Crystal record: CuWSe4 (P-1)

CuWSe4 was derived from CuWO4 (P-1) by replacing O by Se.

How was it computed?
VASP relaxed the cell in r2SCAN, with PBE PAW potentials (Cu, Se, W_sv), a 520 eV cutoff, Gaussian smearing of 0.1 eV. A copy was also relaxed with PBE (VASP).

Computing times, on virtual CPUs of a shared server
Method | k-points | One run
r2SCAN (VASP) | 6×6×5 | not given
r2SCAN (GPAW) | 6×6×5 | 16 min on 8 CPUs
PBE (VASP) | 6×6×5 | not given
TPSS (VASP) | 6×6×5 | not given
HSE06 (VASP) | 3×3×3 | not given
One run is the wall time to compute the 12-atom cell from scratch, at fixed geometry with those k-points, plus any analysis of its bands, orbitals and charges, which differs between methods.

The density of states is a broadened average over interpolated bands, and can be 20% or more from the value at the Fermi level itself.

Where are the atoms?
The crystal is triclinic (P-1). Its primitive cell in POSCAR format:
CuWSe4
1.0
-5.5209 -0.1775 -0.1054
-0.309 0.2484 6.1791
-0.9645 7.5911 -0.0405
Se Cu W
8 2 2
Direct
0.7378 0.4179 0.6301
0.2622 0.5821 0.3699
0.7719 0.4184 0.1162
0.2281 0.5816 0.8838
0.2639 0.0857 0.6189
0.7361 0.9143 0.3811
0.2613 0.0676 0.0824
0.7387 0.9324 0.9176
0.4687 0.2338 0.3223
0.5313 0.7662 0.6777
0.9844 0.2578 0.8306
0.0156 0.7422 0.1694

What does the calculation predict?
Formation energy (eV/atom): r2SCAN gives −0.152, PBE gives −0.092
Volume per atom (Å³): r2SCAN gives 21.69, PBE gives 22.31
Density of states within 0.4 eV of E_F (states/eV per atom): r2SCAN gives 0.44, PBE gives 0.49

It has no band gap in r2SCAN, and the states at the Fermi level are mainly Se p and W d. Local-orbital LDA in the program SIESTA has no result, as its relaxation didn't settle in 14 steps.